Relaxed structures: FePt

The amount of Au in strained FePt was varied, by putting it in place of one Pt atom in cells of 32, 16 and 8 atoms. In each cell the atoms and the lattice normal to the strained plane relaxed.

FePt (P4/mmm), under +1.6% of biaxial strain in the (001) plane, spin-polarized, relaxed in PBE (VASP):
{"group": "P4/mmm", "cell": {"a": 2.767, "c": 3.708}, "sites": [["Fe", "1a", 0, 0, 0], ["Pt", "1d", 0.5, 0.5, 0.5]]}

Au substituting for Pt in FePt (P4/mmm), under +1.6% of biaxial strain in the (001) plane, 6.25% Au, spin-polarized, relaxed in PBE (VASP):
{"group": "I4/mmm", "cell": {"a": 7.827, "c": 14.885}, "sites": [["Au", "2b", 0, 0, 0.5], ["Fe", "16n", 0, 0.2488, 0.1254], ["Fe", "16n", 0, 0.2546, 0.3741], ["Pt", "2a", 0, 0, 0], ["Pt", "4c", 0, 0.5, 0], ["Pt", "4d", 0, 0.5, 0.25], ["Pt", "4e", 0, 0, 0.2523], ["Pt", "8f", 0.25, 0.25, 0.25], ["Pt", "8h", 0.2494, 0.2494, 0]]}

Au substituting for Pt in FePt (P4/mmm), under +1.6% of biaxial strain in the (001) plane, 12.5% Au, spin-polarized, relaxed in PBE (VASP):
{"group": "I4/mmm", "cell": {"a": 7.827, "c": 7.466}, "sites": [["Au", "2a", 0, 0, 0], ["Fe", "16n", 0, 0.2535, 0.252], ["Pt", "2b", 0, 0, 0.5], ["Pt", "4c", 0, 0.5, 0], ["Pt", "8h", 0.2495, 0.2495, 0.5]]}

Au substituting for Pt in FePt (P4/mmm), under +1.6% of biaxial strain in the (001) plane, 25% Au, spin-polarized, relaxed in PBE (VASP):
{"group": "I4/mmm", "cell": {"a": 5.535, "c": 7.53}, "sites": [["Au", "2a", 0, 0, 0], ["Fe", "8f", 0.25, 0.25, 0.25], ["Pt", "2b", 0, 0, 0.5], ["Pt", "4c", 0, 0.5, 0]]}
